Relaxed structures: TaNbO5

A uniaxial stress strained TaNbO5 along [010]. Positive strain is tensile. Indices refer to the conventional cell of the ordered crystal (P21/m). The atoms and the rest of the lattice relaxed, so that the only stress is the imposed one.

TaNbO5 (P21/m), -1.2% uniaxial strain along [010], relaxed in PBEsol (VASP):
{"group": "P2_1/m", "cell": {"a": 3.904, "b": 3.786, "c": 13.041, "beta": 90.11}, "sites": [["Nb", "2e", 0.055, 0.25, 0.396], ["O", "2e", 0.0023, 0.75, 0.4356], ["O", "2e", 0.0026, 0.75, 0.0637], ["O", "2e", 0.0096, 0.25, 0.251], ["O", "2e", 0.4845, 0.75, 0.6007], ["O", "2e", 0.4882, 0.75, 0.8969], ["Ta", "2e", 0.0329, 0.25, 0.1052]]}

TaNbO5 (P21/m), -2.4% uniaxial strain along [010], relaxed in PBEsol (VASP):
{"group": "P2_1/m", "cell": {"a": 3.908, "b": 3.74, "c": 13.127, "beta": 90.11}, "sites": [["Nb", "2e", 0.0556, 0.25, 0.3951], ["O", "2e", 0.0003, 0.75, 0.4365], ["O", "2e", 0.0016, 0.75, 0.0626], ["O", "2e", 0.01, 0.25, 0.251], ["O", "2e", 0.4844, 0.75, 0.602], ["O", "2e", 0.4877, 0.75, 0.8955], ["Ta", "2e", 0.0344, 0.25, 0.1062]]}

TaNbO5 (P21/m), -3.6% uniaxial strain along [010], relaxed in PBEsol (VASP):
{"group": "P2_1/m", "cell": {"a": 3.913, "b": 3.694, "c": 13.22, "beta": 90.12}, "sites": [["Nb", "2e", 0.0561, 0.25, 0.394], ["O", "2e", 0.0001, 0.25, 0.9385], ["O", "2e", 0.0022, 0.25, 0.5626], ["O", "2e", 0.0101, 0.25, 0.251], ["O", "2e", 0.4846, 0.75, 0.6034], ["O", "2e", 0.4876, 0.75, 0.894], ["Ta", "2e", 0.0357, 0.25, 0.1072]]}

TaNbO5 (P21/m), -3.6% uniaxial strain along [010], other dimensions held, relaxed in PBEsol (VASP):
{"group": "P2_1/m", "cell": {"a": 3.9, "b": 3.694, "c": 12.958, "beta": 90.11}, "sites": [["Nb", "2e", 0.0653, 0.25, 0.3956], ["O", "2e", 0.0007, 0.75, 0.4366], ["O", "2e", 0.0019, 0.75, 0.0624], ["O", "2e", 0.0128, 0.25, 0.2514], ["O", "2e", 0.4756, 0.75, 0.6017], ["O", "2e", 0.4809, 0.75, 0.8953], ["Ta", "2e", 0.0438, 0.25, 0.1062]]}
